Relaxed structures: SnSe2

A uniaxial stress strained SnSe2 along [110]. Positive strain is tensile. The atoms and the rest of the lattice relaxed, so that the only stress is the imposed one.

SnSe2 (I-42d), relaxed in HSE06 (our DFT code):
{"group": "I-42d", "cell": {"a": 6.241, "c": 10.333}, "sites": [["Se", "8d", 0.2459, 0.75, 0.125], ["Sn", "4a", 0, 0, 0]]}

SnSe2 (I-42d), relaxed in AM05 (VASP):
{"group": "I-42d", "cell": {"a": 6.238, "c": 10.285}, "sites": [["Se", "8d", 0.2493, 0.75, 0.125], ["Sn", "4a", 0, 0, 0]]}

SnSe2 (I-42d), relaxed in GAM (VASP):
{"group": "I-42d", "cell": {"a": 6.33, "c": 10.7}, "sites": [["Se", "8d", 0.2439, 0.75, 0.125], ["Sn", "4a", 0, 0, 0]]}

SnSe2 (I-42d), relaxed in vdW-DF2 (SIESTA) (doubtful: it relaxed to a cell whose proportions differ from the given one's by over 8%):
{"group": "I-42d", "cell": {"a": 6.073, "c": 11.48}, "sites": [["Se", "8d", 0.2238, 0.75, 0.625], ["Sn", "4a", 0, 0, 0]]}

SnSe2 (I-42d), -1.5% uniaxial strain along [110], relaxed in HSE06 (our DFT code):
{"group": "Fdd2", "cell": {"a": 8.691, "b": 8.794, "c": 10.438}, "sites": [["Se", "16b", 0.0003, 0.2515, 0.6248], ["Sn", "8a", 0, 0, 0.0005]]}

SnSe2 (I-42d), -1.5% uniaxial strain along [110], relaxed in PBEsol (our DFT code) (doubtful: it relaxed to a cell whose proportions differ from the given one's by over 8%):
{"group": "Fdd2", "cell": {"a": 8.07, "b": 8.147, "c": 10.9}, "sites": [["Se", "16b", 0.0164, 0.2352, 0.6248], ["Sn", "8a", 0, 0, 0.0003]]}

SnSe2 (I-42d), -1.5% uniaxial strain along [110], relaxed in r2SCAN (our DFT code):
{"group": "Fdd2", "cell": {"a": 8.482, "b": 8.563, "c": 10.635}, "sites": [["Se", "16b", 0.0058, 0.2457, 0.6248], ["Sn", "8a", 0, 0, 0.0004]]}

SnSe2 (I-42d), -1.5% uniaxial strain along [110], relaxed in vdW-DF2 (SIESTA) (doubtful: it relaxed to a cell whose proportions differ from the given one's by over 8%):
{"group": "Fdd2", "cell": {"a": 8.459, "b": 8.561, "c": 11.592}, "sites": [["Se", "16b", 0.0155, 0.2366, 0.6248], ["Sn", "8a", 0, 0, 0.0003]]}

SnSe2 (I-42d), -3% uniaxial strain along [110], relaxed in HSE06 (our DFT code):
{"group": "Fdd2", "cell": {"a": 8.559, "b": 8.762, "c": 10.541}, "sites": [["Se", "16b", 0.0028, 0.251, 0.6245], ["Sn", "8a", 0, 0, 0.0009]]}

SnSe2 (I-42d), -3% uniaxial strain along [110], relaxed in PBEsol (our DFT code) (doubtful: it relaxed to a cell whose proportions differ from the given one's by over 8%):
{"group": "Fdd2", "cell": {"a": 7.947, "b": 8.109, "c": 11.011}, "sites": [["Se", "16b", 0.0189, 0.2345, 0.6247], ["Sn", "8a", 0, 0, 0.0007]]}

SnSe2 (I-42d), -3% uniaxial strain along [110], relaxed in r2SCAN (our DFT code):
{"group": "Fdd2", "cell": {"a": 8.353, "b": 8.514, "c": 10.759}, "sites": [["Se", "16b", 0.0081, 0.2449, 0.6246], ["Sn", "8a", 0, 0, 0.0008]]}

SnSe2 (I-42d), -3% uniaxial strain along [110], relaxed in vdW-DF2 (SIESTA) (doubtful: it relaxed to a cell whose proportions differ from the given one's by over 8%):
{"group": "Fdd2", "cell": {"a": 8.33, "b": 8.529, "c": 11.709}, "sites": [["Se", "16b", 0.0178, 0.2361, 0.6246], ["Sn", "8a", 0, 0, 0.0007]]}

SnSe2 (I-42d), -4.5% uniaxial strain along [110], relaxed in HSE06 (our DFT code):
{"group": "Fdd2", "cell": {"a": 8.426, "b": 8.724, "c": 10.65}, "sites": [["Se", "16b", 0.0052, 0.2504, 0.6243], ["Sn", "8a", 0, 0, 0.0013]]}

SnSe2 (I-42d), -4.5% uniaxial strain along [110], relaxed in PBEsol (our DFT code) (doubtful: it relaxed to a cell whose proportions differ from the given one's by over 8%):
{"group": "Fdd2", "cell": {"a": 7.824, "b": 8.07, "c": 11.121}, "sites": [["Se", "16b", 0.0213, 0.2339, 0.6245], ["Sn", "8a", 0, 0, 0.0011]]}

SnSe2 (I-42d), -4.5% uniaxial strain along [110], relaxed in r2SCAN (our DFT code):
{"group": "Fdd2", "cell": {"a": 8.223, "b": 8.463, "c": 10.884}, "sites": [["Se", "16b", 0.0104, 0.2441, 0.6244], ["Sn", "8a", 0, 0, 0.0011]]}

SnSe2 (I-42d), -4.5% uniaxial strain along [110], relaxed in AM05 (VASP):
{"group": "Fdd2", "cell": {"a": 8.421, "b": 8.692, "c": 10.602}, "sites": [["Se", "16b", 0.0073, 0.248, 0.6244], ["Sn", "8a", 0, 0, 0.0012]]}

SnSe2 (I-42d), -4.5% uniaxial strain along [110], relaxed in GAM (VASP):
{"group": "Fdd2", "cell": {"a": 8.548, "b": 8.894, "c": 10.993}, "sites": [["Se", "16b", 0.0042, 0.2524, 0.6244], ["Sn", "8a", 0, 0, 0.0012]]}

SnSe2 (I-42d), -4.5% uniaxial strain along [110], relaxed in vdW-DF2 (SIESTA) (doubtful: it relaxed to a cell whose proportions differ from the given one's by over 8%):
{"group": "Fdd2", "cell": {"a": 8.202, "b": 8.505, "c": 11.819}, "sites": [["Se", "16b", 0.0199, 0.2357, 0.6244], ["Sn", "8a", 0, 0, 0.0013]]}

SnSe2 (I-42d), -4.5% uniaxial strain along [110], other dimensions held, relaxed in HSE06 (our DFT code):
{"group": "Fdd2", "cell": {"a": 8.426, "b": 8.823, "c": 10.335}, "sites": [["Se", "16b", 0.0066, 0.2506, 0.624], ["Sn", "8a", 0, 0, 0.002]]}

SnSe2 (I-42d), -4.5% uniaxial strain along [110], other dimensions held, relaxed in PBEsol (our DFT code) (doubtful: it relaxed to a cell whose proportions differ from the given one's by over 8%):
{"group": "Fdd2", "cell": {"a": 7.824, "b": 8.193, "c": 10.785}, "sites": [["Se", "16b", 0.0228, 0.2346, 0.6241], ["Sn", "8a", 0, 0, 0.0019]]}

SnSe2 (I-42d), -4.5% uniaxial strain along [110], other dimensions held, relaxed in r2SCAN (our DFT code):
{"group": "Fdd2", "cell": {"a": 8.223, "b": 8.611, "c": 10.509}, "sites": [["Se", "16b", 0.0119, 0.245, 0.6239], ["Sn", "8a", 0, 0, 0.0021]]}

SnSe2 (I-42d), -4.5% uniaxial strain along [110], other dimensions held, relaxed in vdW-DF2 (SIESTA) (doubtful: it relaxed to a cell whose proportions differ from the given one's by over 8%):
{"group": "Fdd2", "cell": {"a": 8.202, "b": 8.588, "c": 11.479}, "sites": [["Se", "16b", 0.0212, 0.2358, 0.6241], ["Sn", "8a", 0, 0, 0.0017]]}
